Relaxed structures: Ge3SiO8

In Ge3SiO8, one Si atom in 4 was replaced by Al, Ga or Sb. All runs used one cell of 48 atoms, in which the atoms and the lattice relaxed.

Al substituting for Si in Ge3SiO8 (C2/m), 1 in 4, relaxed in r2SCAN:
{"group": "C2/m", "cell": {"a": 8.738, "b": 11.324, "c": 8.732, "beta": 90.01}, "sites": [["Al", "2c", 0, 0, 0.5], ["Ge", "2a", 0, 0, 0], ["Ge", "2b", 0, 0.5, 0], ["Ge", "4h", 0, 0.2498, 0.5], ["Ge", "8j", 0.2486, 0.126, 0.7487], ["Ge", "8j", 0.2492, 0.3757, 0.751], ["O", "4i", 0.147, 0.5, 0.3488], ["O", "4i", 0.1508, 0, 0.3418], ["O", "4i", 0.1538, 0.5, 0.8532], ["O", "4i", 0.1559, 0, 0.8497], ["O", "8j", 0.0941, 0.3814, 0.5951], ["O", "8j", 0.0951, 0.369, 0.0954], ["O", "8j", 0.0952, 0.131, 0.0936], ["O", "8j", 0.0981, 0.1259, 0.598], ["O", "8j", 0.1465, 0.2511, 0.8509], ["O", "8j", 0.1549, 0.2491, 0.3478], ["Si", "2d", 0, 0.5, 0.5], ["Si", "4g", 0, 0.2504, 0]]}

Al substituting for Si in Ge3SiO8 (C2/m), 1 in 4, relaxed in PBEsol:
{"group": "C2/m", "cell": {"a": 8.773, "b": 11.374, "c": 8.756, "beta": 90.02}, "sites": [["Al", "2c", 0, 0, 0.5], ["Ge", "2a", 0, 0, 0], ["Ge", "2b", 0, 0.5, 0], ["Ge", "4h", 0, 0.2499, 0.5], ["Ge", "8j", 0.2485, 0.126, 0.7486], ["Ge", "8j", 0.2492, 0.3757, 0.7511], ["O", "4i", 0.1471, 0.5, 0.3487], ["O", "4i", 0.1507, 0, 0.3418], ["O", "4i", 0.1544, 0.5, 0.8537], ["O", "4i", 0.1565, 0, 0.8501], ["O", "8j", 0.0937, 0.3817, 0.5952], ["O", "8j", 0.0947, 0.3687, 0.0956], ["O", "8j", 0.0947, 0.1312, 0.0937], ["O", "8j", 0.0975, 0.1256, 0.598], ["O", "8j", 0.1467, 0.2511, 0.851], ["O", "8j", 0.1554, 0.249, 0.3482], ["Si", "2d", 0, 0.5, 0.5], ["Si", "4g", 0, 0.2505, 0]]}

Ga substituting for Si in Ge3SiO8 (C2/m), 1 in 4, relaxed in r2SCAN:
{"group": "C2/m", "cell": {"a": 8.757, "b": 11.353, "c": 8.757, "beta": 90.05}, "sites": [["Ga", "2c", 0, 0, 0.5], ["Ge", "2a", 0, 0, 0], ["Ge", "2b", 0, 0.5, 0], ["Ge", "4h", 0, 0.2514, 0.5], ["Ge", "8j", 0.2482, 0.3754, 0.7525], ["Ge", "8j", 0.2497, 0.1263, 0.7497], ["O", "4i", 0.1479, 0.5, 0.349], ["O", "4i", 0.1526, 0.5, 0.8544], ["O", "4i", 0.1536, 0, 0.3375], ["O", "4i", 0.1555, 0, 0.8487], ["O", "8j", 0.0937, 0.3819, 0.5953], ["O", "8j", 0.0948, 0.3689, 0.0954], ["O", "8j", 0.0953, 0.131, 0.0929], ["O", "8j", 0.0999, 0.1304, 0.5996], ["O", "8j", 0.1468, 0.2513, 0.8521], ["O", "8j", 0.1543, 0.2487, 0.3464], ["Si", "2d", 0, 0.5, 0.5], ["Si", "4g", 0, 0.2502, 0]]}

Ga substituting for Si in Ge3SiO8 (C2/m), 1 in 4, relaxed in PBEsol:
{"group": "C2/m", "cell": {"a": 8.79, "b": 11.403, "c": 8.785, "beta": 90.05}, "sites": [["Ga", "2c", 0, 0, 0.5], ["Ge", "2a", 0, 0, 0], ["Ge", "2b", 0, 0.5, 0], ["Ge", "4h", 0, 0.2515, 0.5], ["Ge", "8j", 0.2481, 0.3753, 0.7526], ["Ge", "8j", 0.2497, 0.1263, 0.7496], ["O", "4i", 0.1479, 0.5, 0.3489], ["O", "4i", 0.1531, 0.5, 0.8547], ["O", "4i", 0.1534, 0, 0.3373], ["O", "4i", 0.1559, 0, 0.849], ["O", "8j", 0.0934, 0.3822, 0.5953], ["O", "8j", 0.0945, 0.3687, 0.0953], ["O", "8j", 0.0951, 0.1312, 0.0928], ["O", "8j", 0.0995, 0.1301, 0.5995], ["O", "8j", 0.1468, 0.2512, 0.8521], ["O", "8j", 0.1547, 0.2487, 0.3465], ["Si", "2d", 0, 0.5, 0.5], ["Si", "4g", 0, 0.2502, 0]]}

Sb substituting for Si in Ge3SiO8 (C2/m), 1 in 4, relaxed in r2SCAN:
{"group": "C2/m", "cell": {"a": 8.811, "b": 11.471, "c": 8.821, "beta": 90.14}, "sites": [["Ge", "2a", 0, 0, 0], ["Ge", "2b", 0, 0.5, 0], ["Ge", "4h", 0, 0.2578, 0.5], ["Ge", "8j", 0.2446, 0.3737, 0.7547], ["Ge", "8j", 0.2456, 0.3731, 0.2424], ["O", "4i", 0.1488, 0.5, 0.651], ["O", "4i", 0.1528, 0.5, 0.1449], ["O", "4i", 0.155, 0, 0.1532], ["O", "4i", 0.1557, 0, 0.6658], ["O", "8j", 0.0933, 0.3687, 0.9057], ["O", "8j", 0.0944, 0.3835, 0.4043], ["O", "8j", 0.0953, 0.1306, 0.9074], ["O", "8j", 0.1019, 0.134, 0.3995], ["O", "8j", 0.1464, 0.25, 0.1468], ["O", "8j", 0.1544, 0.2486, 0.6547], ["Sb", "2c", 0, 0, 0.5], ["Si", "2d", 0, 0.5, 0.5], ["Si", "4g", 0, 0.249, 0]]}

Sb substituting for Si in Ge3SiO8 (C2/m), 1 in 4, relaxed in PBEsol:
{"group": "C2/m", "cell": {"a": 8.844, "b": 11.522, "c": 8.85, "beta": 90.17}, "sites": [["Ge", "2a", 0, 0, 0], ["Ge", "2b", 0, 0.5, 0], ["Ge", "4h", 0, 0.2578, 0.5], ["Ge", "8j", 0.2444, 0.3738, 0.7548], ["Ge", "8j", 0.2456, 0.373, 0.2423], ["O", "4i", 0.1488, 0.5, 0.6508], ["O", "4i", 0.1533, 0.5, 0.1447], ["O", "4i", 0.1553, 0, 0.1532], ["O", "4i", 0.1556, 0, 0.666], ["O", "8j", 0.0929, 0.3685, 0.9058], ["O", "8j", 0.0942, 0.3837, 0.4043], ["O", "8j", 0.095, 0.1308, 0.9075], ["O", "8j", 0.1016, 0.1338, 0.3996], ["O", "8j", 0.1463, 0.2498, 0.1469], ["O", "8j", 0.1548, 0.2487, 0.6544], ["Sb", "2c", 0, 0, 0.5], ["Si", "2d", 0, 0.5, 0.5], ["Si", "4g", 0, 0.2489, 0]]}
